Crystal record: W3ReO12 (Im-3m)

W3ReO12 was built from W3MoO12 (R-3; itself made from WO3 by substitution) by replacing Mo by Re.

VASP relaxed the cell in PBE, with PBE PAW potentials (O, W_sv, Re), a 520 eV cutoff, Gaussian smearing of 0.1 eV. A copy was also relaxed with the machine-learned potential PET-OMAD-S.

Computing times, on virtual CPUs of a shared server
Method | k-points | One run
PBE (VASP) | 5×5×5 | 3 min on 1 CPU
r2SCAN (VASP) | 5×5×5 | 6.7 min on 1 CPU
PET-OMAD-S | n/a | under 1 s on 1 CPU
One run is the wall time to compute the 16-atom cell from scratch, at fixed geometry with those k-points, plus any analysis of its bands, orbitals and charges, which differs between methods.

The density of states is a broadened average over interpolated bands, and can be 20% or more from the value at the Fermi level itself. The orbitals' densities at the program's own Fermi level add up to more than the PBE density of states. Two such values in three are over 10% too low, and some by half.

Formation energy (eV/atom): PBE gives −1.999
Volume per atom (Å³): PBE gives 13.99, PET-OMAD-S gives 13.64
Bulk modulus (GPa): PET-OMAD-S gives 237
Density of states within 0.4 eV of E_F (states/eV per atom): PBE gives 0.13

It has no band gap in PBE, and the states at the Fermi level are mainly W d and Re d.

A sample of this composition has been made, with a cell that fits Pm-3m (quoted by Helbig et al., 2005).

At 0 K, PET-OMAD-S finds it unstable, with imaginary vibration at the zone centre (down to 48i cm⁻¹).

Cubic, Im-3m (No. 229), with a = 7.649 Å
O 12d (0, 1/4, 1/2), 12e (0, 0, 0.247)
Re 2a (0, 0, 0)
W 6b (0, 0, 1/2)